Computed properties of SrAgAs (Immm)

SrAgAs was derived from SrAuAs (P-6m2) by replacing Au by Ag, then relaxing it anew from a structure of space group Immm.

How was it computed?
Our DFT code relaxed the cell in r2SCAN, with our DFT code's soft PAW datasets, plane waves to 500 eV, Gaussian smearing of 0.1 eV. A copy was also relaxed with the hybrid HSE06 (our DFT code) and PBEsol (our DFT code).

Computing times, on virtual CPUs of a shared AMD EPYC server
Method | k-points | One run
r2SCAN (our DFT code) | 6×6×6 | 46 s on 1 CPU
r2SCAN (VASP) | 6×6×6 | not given
PBEsol (our DFT code) | 6×6×6 | 27 s on 1 CPU
MGGAC (VASP) | 6×6×6 | not given
rSCAN (GPAW) | 6×6×6 | not given
HSE06 (our DFT code) | 6×6×6 | 66 s on 4 CPUs
One run is the wall time to compute the 6-atom cell from scratch, at fixed geometry with those k-points, plus any analysis of its bands, orbitals and charges, which differs between methods.

Where are the atoms?
{"space_group": "Immm (No. 71)", "abc_angstrom": [4.506, 7.974, 8.441], "angles": [90, 90, 90], "sites": [["As", "4h", 0.5, 0.1616, 0], ["Sr", "4i", 0, 0, 0.2497], ["Ag", "4g", 0, 0.3307, 0]]}

What is known of its stability?
At 0 K, PBEsol finds no imaginary vibration at the zone centre. In r2SCAN another structure, of space group P63/mmc, lies 158 meV/atom lower.

What does the calculation predict?
Property | Method and value
Band gap (eV) | r2SCAN gives 0.00, HSE06 gives 0.23, PBEsol gives 0.00
Formation energy (eV/atom) | r2SCAN gives −0.771, HSE06 gives −0.728, PBEsol gives −0.666
Volume per atom (Å³) | r2SCAN gives 25.27, HSE06 gives 25.48, PBEsol gives 24.41
Bulk modulus (GPa) | r2SCAN gives 52, HSE06 gives 49, PBEsol gives 54
Shear modulus (GPa) | r2SCAN gives 30, HSE06 gives 30, PBEsol gives 31
Debye temperature from elasticity (K) | r2SCAN gives 255, HSE06 gives 253, PBEsol gives 256

It has no band gap in r2SCAN.

What has been measured?
A sample of this composition has been made, with a cell that fits P63/mmc (Świątek, 2025).